Relaxed structures: AlPb

Films of AlPb with (100) faces were cut to different thicknesses. Each has the bulk's composition, and bare surfaces. The in-plane lattice was held at the bulk's, and all atoms relaxed.

AlPb (C2/m), relaxed in PBEsol (GPAW):
{"group": "C2/m", "cell": {"a": 11.204, "b": 3.333, "c": 5.437, "beta": 110.01}, "sites": [["Al", "4i", 0.1519, 0, 0.3493], ["Pb", "4i", 0.1029, 0.5, 0.8236]]}

The (100) surface of AlPb (C2/m), 5.3 Å film, relaxed in PBEsol (GPAW):
4
Lattice="3.3325 0 0 0 5.4366 0 0 0 16.1592" pbc="T T F"
Pb 1.666 1.278 6.674
Al 0 4.021 7.026
Al 1.666 3.351 9.134
Pb 0 0.657 9.485

The (100) surface of AlPb (C2/m), 10.6 Å film, relaxed in PBEsol (GPAW):
8
Lattice="3.3325 0 0 0 5.4366 0 0 0 21.4396" pbc="T T F"
Pb 1.666 1.592 6.572
Al 0 4.326 7.015
Al 1.666 3.371 9.117
Pb 0 0.642 9.588
Pb 0 3.229 11.852
Al 1.666 0.5 12.323
Al 0 4.982 14.425
Pb 1.666 2.279 14.868

The (100) surface of AlPb (C2/m), 15.8 Å film, relaxed in PBEsol (GPAW):
12
Lattice="3.3325 0 0 0 5.4366 0 0 0 26.72" pbc="T T F"
Pb 1.666 1.492 6.574
Al 0 4.197 6.986
Al 1.666 3.257 9.096
Pb 0 0.535 9.554
Pb 0 3.223 11.746
Al 1.666 0.561 12.315
Al 0 5.246 14.405
Pb 1.666 2.583 14.974
Pb 1.666 5.271 17.166
Al 0 2.55 17.624
Al 1.666 1.61 19.734
Pb 0 4.315 20.146

The (100) surface of AlPb (C2/m), 21.1 Å film, relaxed in PBEsol (GPAW):
16
Lattice="3.3325 0 0 0 5.4366 0 0 0 32.0003" pbc="T T F"
Pb 1.666 1.471 6.615
Al 0 4.216 7.03
Al 1.666 3.287 9.135
Pb 0 0.567 9.576
Pb 0 3.235 11.783
Al 1.666 0.584 12.334
Al 0 5.133 14.366
Pb 1.666 2.512 14.946
Pb 1.666 5.23 17.054
Al 0 2.609 17.635
Al 1.666 1.721 19.666
Pb 0 4.507 20.218
Pb 0 1.738 22.424
Al 1.666 4.455 22.866
Al 0 3.526 24.971
Pb 1.666 0.835 25.385
